Crystal record: Cs4BiNbBr12 (R-3m)

This crystal was modelled from Cs4BiNbI12 (R-3m; itself made from Cs2SnI6 by substitution) by replacing I by Br.

PBE: plane-wave DFT (our DFT code), gave the structure
HSE06@PBE: hybrid DFT (GPAW), at the PBE geometry
PET-OMat-S: machine-learned potential, relaxed for itself

Computing times, on virtual CPUs of a shared Intel Xeon (Granite Rapids) server
Method | k-points | One run
PBE (our DFT code) | 3×3×3 | 1.9 min on 1 CPU
r2SCAN (our DFT code) | 3×3×3 | 49 s on 1 CPU
HSE06@PBE (GPAW) | 2×2×2 | not given
PET-OMat-S | n/a | under 1 s on 1 CPU
One run is the wall time to compute the 18-atom cell from scratch, at fixed geometry with those k-points, plus any analysis of its bands, orbitals and charges, which differs between methods.

Spin-orbit coupling is left out of the properties listed below, though the crystal holds Bi. The formation energy's elemental references include the Br2 molecule.

The crystal is trigonal (R-3m). Its primitive cell in POSCAR format:
Cs4BiNbBr12
1.0
-4.0497 7.0143 0
4.0497 7.0143 0
-4.0497 -2.3381 -13.2027
Nb Br Cs Bi
1 12 4 1
Direct
0 0 0
0.334 0.7775 0.8889
0.6225 0.7549 0.6299
0.8886 0.2229 0.8889
0.1251 0.2524 0.6299
0.6225 0.2524 0.6299
0.8886 0.7775 0.8889
0.8749 0.7476 0.3701
0.1114 0.7771 0.1111
0.3775 0.2451 0.3701
0.666 0.2225 0.1111
0.1114 0.2225 0.1111
0.3775 0.7476 0.3701
0.3864 0.2272 0.8408
0.1362 0.7277 0.5915
0.8638 0.2723 0.4085
0.6136 0.7728 0.1592
0.5 0 0.5

Property | Method and value
Band gap (eV) | PBE gives 0.48, HSE06@PBE gives 1.60
Formation energy (eV/atom) | PBE gives −1.412, PET-OMat-S gives −1.453
Volume per atom (Å³) | PBE gives 41.67, PET-OMat-S gives 41.93
Bulk modulus (GPa) | PET-OMat-S gives 4

In PBE the gap is nearly direct; the valence edge is mainly Br p; the conduction edge is mainly Nb d. r2SCAN in our DFT code disagrees on the volume per atom, giving 37.92 Å³.

At 0 K, PBE finds a vibration that is very soft or unstable.